Trigonal AuAl3P4 from first principles

This crystal was built from InAl3P4 (P3m1; itself made from AlP by substitution) by replacing In by Au.

The geometry is from r2SCAN (our DFT code, 500 eV cutoff) under symmetry constraints. Values from the hybrid HSE06 (our DFT code) and PBEsol (our DFT code) follow a separate relaxation.

Computing times, on virtual CPUs of a shared AMD EPYC server
Method | k-points | One run
r2SCAN (our DFT code) | 10×10×3 | 40 s on 1 CPU
PBEsol (our DFT code) | 10×10×3 | 25 s on 1 CPU
rSCAN (GPAW) | 10×10×3 | not given
HSE06 (our DFT code) | 10×10×3 | 56 s on 4 CPUs
One run is the wall time to compute the 8-atom cell from scratch, at fixed geometry with those k-points, plus any analysis of its bands, orbitals and charges, which differs between methods.

The formation energy's elemental references include orthorhombic P. HSE06 tends to make a metal's bands too wide and its moments too large, so a GGA is often nearer to measurement. The density of states is a broadened average over interpolated bands, and can be 20% or more from the value at the Fermi level itself.

{"space_group": "P3m1 (No. 156)", "abc_angstrom": [3.833, 3.833, 13.002], "angles": [90, 90, 120], "sites": [["Al", "1a", 0, 0, 0.0042], ["Al", "1b", 0.3333, 0.6667, 0.2499], ["Al", "1a", 0, 0, 0.4952], ["P", "1a", 0, 0, 0.189], ["P", "1b", 0.3333, 0.6667, 0.4343], ["P", "1a", 0, 0, 0.6796], ["P", "1b", 0.3333, 0.6667, 0.9429], ["Au", "1b", 0.3333, 0.6667, 0.7549]]}

At 0 K, r2SCAN finds no imaginary vibration at the zone centre.

Property | r2SCAN | HSE06 | PBEsol
Formation energy (eV/atom) | −0.436 | −0.392 | −0.322
Volume per atom (Å³) | 20.68 | 20.64 | 20.50
Bulk modulus (GPa) | n/a | 90 | 89
Density of states at E_F (states/eV per atom) | 0.28 | 0.21 | 0.30
Shear modulus (GPa) | n/a | 32 | 27
Debye temperature from elasticity (K) | n/a | 345 | 315

It has no band gap in r2SCAN, and the states at the Fermi level are mainly P p. It has none in HSE06 either. RPA@r2SCAN in the program VASP has no result, as it didn't converge within the allowed steps.